Computed properties of RbBiCl6 (R-3m)

This crystal was built from CsSbCl6 (R-3m) by replacing Sb by Bi, then replacing Cs by Rb.

How was it computed?
HSE06: hybrid DFT (VASP), gave the structure
G0W0@HSE06: many-body GW (VASP), at the HSE06 geometry
r2SCAN: meta-GGA DFT (VASP), relaxed for itself

Computing times, on virtual CPUs of a shared Intel Xeon server
Method | k-points | One run
HSE06 (VASP) | 3×3×3 | 8.2 min on 2 CPUs
r2SCAN (VASP) | 4×4×4 | 2.9 min on 1 CPU
SCAN (VASP) | 4×4×4 | 3.5 min on 1 CPU
HSEsol (VASP) | 3×3×3 | 86 s on 8 CPUs
G0W0@HSE06 (VASP) | 2×2×2 | 12 min on 16 CPUs
evGW@r2SCAN (VASP) | 2×2×2 | 12 min on 16 CPUs
One run is the wall time to compute the 8-atom cell from scratch, at fixed geometry with those k-points, plus any analysis of its bands, orbitals and charges, which differs between methods. Semilocal runs correct the energies, forces and stresses of HSE06 (VASP) for a coarse k-mesh, and a single run's time leaves them out.

A machine-learned potential finds that this structure, once disturbed, distorts and gains at least 22 meV per atom. The G0W0@HSE06 gap is rough, as its basis and k-mesh aren't fully converged. Spin-orbit coupling is left out of the properties listed below, though the crystal holds Bi. The HSE06 k-mesh is coarse, which can put its gap about 0.05 eV off.

Where are the atoms?
data_RbBiCl6
_symmetry_space_group_name_H-M 'R-3m'
_symmetry_Int_Tables_number 166
_cell_length_a 7.122
_cell_length_b 7.122
_cell_length_c 19.461
_cell_angle_alpha 90
_cell_angle_beta 90
_cell_angle_gamma 120
loop_
_atom_site_label
_atom_site_fract_x
_atom_site_fract_y
_atom_site_fract_z
Cl1 0.0069 0.5034 0.0927
Bi1 0 0 0.5
Rb1 0 0 0

Bi has 6 Cl at 2.47 Å.

What does the calculation predict?
Band gap (eV): HSE06 gives 1.83, G0W0@HSE06 gives 3.48, r2SCAN gives 0.72
Formation energy (eV/atom): HSE06 gives −0.924, r2SCAN gives −1.065
Volume per atom (Å³): HSE06 gives 35.62, r2SCAN gives 34.06
Harmonic-mean electron mass (m_e): r2SCAN gives 0.567

In HSE06 the gap is indirect; the conduction edge is mainly Cl p and Bi s. evGW@r2SCAN tends to overestimate gaps. The self-consistent evGW@r2SCAN in the program VASP gives a band gap of 3.90 eV.

What is known of its stability?
At 0 K, the machine-learned potential PET-OMat-S finds it unstable, with imaginary vibration at the zone centre (down to 44i cm⁻¹).